Relaxed structures: HfO2

One point defect at a time was put into strained HfO2: O vacancy; Hf vacancy; Hf interstitial. The perfect cell has 24 atoms. Its lattice was held, and the atoms relaxed.

HfO2 (P42/nmc), under +3% of biaxial strain in the (001) plane, relaxed in PBEsol (Quantum ESPRESSO):
{"group": "P4_2/nmc", "origin": 2, "cell": {"a": 3.659, "c": 5.091}, "sites": [["Hf", "2b", 0.25, 0.75, 0.75], ["O", "4d", 0.25, 0.25, 0.0557]]}

A neutral O vacancy in HfO2 (P42/nmc), under +3% of biaxial strain in the (001) plane, 24-atom cell, relaxed in PBEsol (Quantum ESPRESSO):
23
Lattice="-3.6587 -3.6587 5.0913 3.6587 -3.6587 -5.0913 3.6587 3.6587 5.0913" pbc="T T T"
O 3.659 -1.829 -1.551
O 1.838 -3.727 -0.99
Hf 0 -7.301 0.001
Hf 0 -3.675 0.001
Hf 3.659 -3.644 0
Hf 3.659 -0.015 0
O 0 -5.488 1.003
O 0 -1.829 1.029
O 3.659 -1.829 0.983
O 1.814 -3.666 1.56
O 1.814 0.008 1.56
O 5.503 0.008 1.56
Hf -1.812 -5.488 2.523
Hf 1.812 -5.488 2.523
Hf -1.803 -1.829 2.571
Hf 1.803 -1.829 2.571
O 3.659 -1.829 3.538
O 3.659 1.829 3.523
O -1.82 -3.59 4.102
O 1.82 -3.59 4.102
O 1.82 -0.069 4.102
O 0 -1.829 6.001
O 1.844 -0.008 6.651

A neutral Hf vacancy in HfO2 (P42/nmc), under +3% of biaxial strain in the (001) plane, 24-atom cell, spin-polarized, relaxed in PBEsol (Quantum ESPRESSO):
{"group": "I-4m2", "cell": {"a": 7.317, "c": 10.183}, "sites": [["Hf", "2d", 0, 0.5, 0.75], ["Hf", "4e", 0, 0, 0.2441], ["Hf", "8g", 0.2449, 0.2449, 0], ["O", "8i", 0, 0.2195, 0.0977], ["O", "8i", 0, 0.2366, 0.3599], ["O", "8i", 0, 0.2491, 0.5943], ["O", "8i", 0, 0.2589, 0.8475]]}

A neutral Hf interstitial in HfO2 (P42/nmc), under +3% of biaxial strain in the (001) plane, 24-atom cell, relaxed in PBEsol (Quantum ESPRESSO):
{"group": "I-4m2", "cell": {"a": 7.317, "c": 10.183}, "sites": [["Hf", "2a", 0, 0, 0], ["Hf", "2c", 0, 0.5, 0.25], ["Hf", "2d", 0, 0.5, 0.75], ["Hf", "4e", 0, 0, 0.2646], ["Hf", "8g", 0.2375, 0.2375, 0.5], ["O", "8i", 0, 0.2355, 0.8608], ["O", "8i", 0, 0.2425, 0.3641], ["O", "8i", 0, 0.2659, 0.6143], ["O", "8i", 0, 0.2664, 0.1096]]}
